In4TiAlAs5P (Cm)

This crystal was modelled from In4GaAlAs6 (Cm; itself made from In2GaAs3 by substitution) by replacing 16.7% of the As by P in an ordered pattern, then replacing Ga by Ti.

Structure relaxed by PBE in the program VASP. Relaxed separately: the machine-learned potential PET-OMat-S.

Computing times, on virtual CPUs of a shared server
Method | k-points | One run
PBE (VASP) | 8×4×8 | 4.3 min on 16 CPUs
PET-OMat-S | n/a | under 1 s on 1 CPU
One run is the wall time to compute the 12-atom cell from scratch, at fixed geometry with those k-points, plus any analysis of its bands, orbitals and charges, which differs between methods.

The density of states is a broadened average over interpolated bands, and can be 20% or more from the value at the Fermi level itself. The orbitals' densities at the program's own Fermi level add up to more than the PBE density of states. Two such values in three are over 10% too low, and some by half. The formation energy's elemental references include orthorhombic P. The spins were started parallel, and another order may lie lower.

data_In4TiAlAs5P
_symmetry_space_group_name_H-M 'Cm'
_symmetry_Int_Tables_number 8
_cell_length_a 18.515
_cell_length_b 4.247
_cell_length_c 8.57
_cell_angle_alpha 90
_cell_angle_beta 103.85
_cell_angle_gamma 90
loop_
_atom_site_label
_atom_site_fract_x
_atom_site_fract_y
_atom_site_fract_z
Al1 0.0015 0 0.4985
Ti1 0.9996 0 0.9981
P1 0.7481 0 0.1247
As1 0.0742 0 0.2871
As2 0.4259 0 0.4602
As3 0.7515 0 0.625
As4 0.0747 0 0.7845
As5 0.4237 0 0.971
In1 0.331 0 0.1699
In2 0.6648 0 0.328
In3 0.3399 0 0.669
In4 0.6652 0 0.8339

Property | PBE | PET-OMat-S
Formation energy (eV/atom) | −0.249 | −0.255
Spin moment per atom (μB) | 0.08 | n/a
Volume per atom (Å³) | 27.26 | 27.24
Bulk modulus (GPa) | n/a | 54
Density of states within 0.4 eV of E_F (states/eV per atom) | 0.29 | n/a

It has no band gap in PBE, and the states at the Fermi level are mainly Ti d.

At 0 K, PET-OMat-S finds no imaginary vibration in a supercell of 24 atoms.